Relaxed structures: CrAlF6

In CrAlF6, every F atom was replaced by H or Cl. Each began in the structure of CrAlF6, and the atoms and the lattice relaxed within its symmetry.

CrAlF6 (R-3), spin-polarized, relaxed in HSE12s (our DFT code):
{"group": "R-3", "cell": {"a": 5.05, "c": 12.765}, "sites": [["Al", "3a", 0, 0, 0], ["Cr", "3b", 0, 0, 0.5], ["F", "18f", 0.0099, 0.4295, 0.7476]]}

CrAlF6 (R-3), spin-polarized, relaxed in PBEsol+U (SIESTA):
{"group": "R-3", "cell": {"a": 4.804, "c": 13.044}, "sites": [["Al", "3a", 0, 0, 0], ["Cr", "3b", 0, 0, 0.5], ["F", "18f", 0.0096, 0.3713, 0.7475]]}

CrAlH6 (R-3), spin-polarized, relaxed in r2SCAN (our DFT code):
{"group": "R-3", "cell": {"a": 4.451, "c": 11.799}, "sites": [["Al", "3a", 0, 0, 0], ["Cr", "3b", 0, 0, 0.5], ["H", "18f", 0.0009, 0.3754, 0.2502]]}

CrAlH6 (R-3), spin-polarized, relaxed in HSE12s (our DFT code):
{"group": "R-3", "cell": {"a": 4.482, "c": 11.784}, "sites": [["Al", "3a", 0, 0, 0], ["Cr", "3b", 0, 0, 0.5], ["H", "18f", 0.0001, 0.3816, 0.2504]]}

CrAlH6 (R-3), spin-polarized, relaxed in PBEsol+U (SIESTA):
{"group": "R-3", "cell": {"a": 4.323, "c": 11.824}, "sites": [["Al", "3a", 0, 0, 0], ["Cr", "3b", 0, 0, 0.5], ["H", "18f", 0.0019, 0.3402, 0.2495]]}

CrAlCl6 (R-3), spin-polarized, relaxed in PBEsol (our DFT code):
{"group": "R-3", "cell": {"a": 5.886, "c": 15.873}, "sites": [["Al", "3a", 0, 0, 0], ["Cl", "18f", 0.0002, 0.6532, 0.2503], ["Cr", "3b", 0, 0, 0.5]]}

CrAlCl6 (R-3), spin-polarized, relaxed in r2SCAN (our DFT code):
{"group": "R-3", "cell": {"a": 5.948, "c": 16.059}, "sites": [["Al", "3a", 0, 0, 0], ["Cl", "18f", 0.0022, 0.6514, 0.7493], ["Cr", "3b", 0, 0, 0.5]]}

CrAlCl6 (R-3), spin-polarized, relaxed in HSE12s (our DFT code):
{"group": "R-3", "cell": {"a": 5.966, "c": 16.002}, "sites": [["Al", "3a", 0, 0, 0], ["Cl", "18f", 0.0028, 0.6478, 0.7493], ["Cr", "3b", 0, 0, 0.5]]}

CrAlCl6 (R-3), spin-polarized, relaxed in PBEsol+U (SIESTA):
{"group": "R-3", "cell": {"a": 5.883, "c": 16.024}, "sites": [["Al", "3a", 0, 0, 0], ["Cl", "18f", 0.0023, 0.6713, 0.0826], ["Cr", "3b", 0, 0, 0.5]]}
